Relaxed structures: ScPb2SbO6

Biaxial strain was applied to ScPb2SbO6 in the (111) plane. Positive strain is tensile. Indices refer to the conventional cell of the ordered crystal (Fm-3m). The atoms and the rest of the lattice relaxed, so that the only stress is the imposed one.

ScPb2SbO6 (Fm-3m), -0.5% biaxial strain in the (111) plane, relaxed in PBE (Quantum ESPRESSO) (doubtful: the cells may differ in a second way, such as a distortion that only some of them made, so their differences needn't come from the stated change):
{"group": "R-3m", "cell": {"a": 5.763, "c": 14.362}, "sites": [["O", "18h", 0.0002, 0.5001, 0.2446], ["Pb", "6c", 0, 0, 0.2365], ["Sb", "3b", 0, 0, 0.5], ["Sc", "3a", 0, 0, 0]]}

ScPb2SbO6 (Fm-3m), -1% biaxial strain in the (111) plane, relaxed in PBE (Quantum ESPRESSO) (doubtful: the cells may differ in a second way, such as a distortion that only some of them made, so their differences needn't come from the stated change):
{"group": "R-3m", "cell": {"a": 5.734, "c": 14.413}, "sites": [["O", "18h", 0.0001, 0.5, 0.2446], ["Pb", "6c", 0, 0, 0.2368], ["Sb", "3b", 0, 0, 0.5], ["Sc", "3a", 0, 0, 0]]}

ScPb2SbO6 (Fm-3m), -1.5% biaxial strain in the (111) plane, relaxed in PBE (Quantum ESPRESSO) (doubtful: the cells may differ in a second way, such as a distortion that only some of them made, so their differences needn't come from the stated change):
{"group": "R-3m", "cell": {"a": 5.705, "c": 14.463}, "sites": [["O", "18h", 0.0001, 0.5, 0.7554], ["Pb", "6c", 0, 0, 0.2371], ["Sb", "3b", 0, 0, 0.5], ["Sc", "3a", 0, 0, 0]]}

ScPb2SbO6 (Fm-3m), -1.5% biaxial strain in the (111) plane, other dimensions held, relaxed in PBE (Quantum ESPRESSO) (doubtful: the cells may differ in a second way, such as a distortion that only some of them made, so their differences needn't come from the stated change):
{"group": "R-3m", "cell": {"a": 5.705, "c": 14.188}, "sites": [["O", "18h", 0.004, 0.502, 0.2469], ["Pb", "6c", 0, 0, 0.2455], ["Sb", "3b", 0, 0, 0.5], ["Sc", "3a", 0, 0, 0]]}
